Relaxed structures: NbMnB

In NbMnB, every Nb atom was replaced by Ti or V. Each began in the structure of NbMnB, and the atoms and the lattice relaxed within its symmetry.

VMnB (Fmmm), held on the lattice of NbMnB, spin-polarized, relaxed in PBEsol:
{"group": "Fmmm", "cell": {"a": 4.594, "b": 7.416, "c": 7.812}, "sites": [["B", "8f", 0.25, 0.25, 0.25], ["Mn", "8i", 0, 0, 0.3257], ["V", "8h", 0, 0.1681, 0]]}
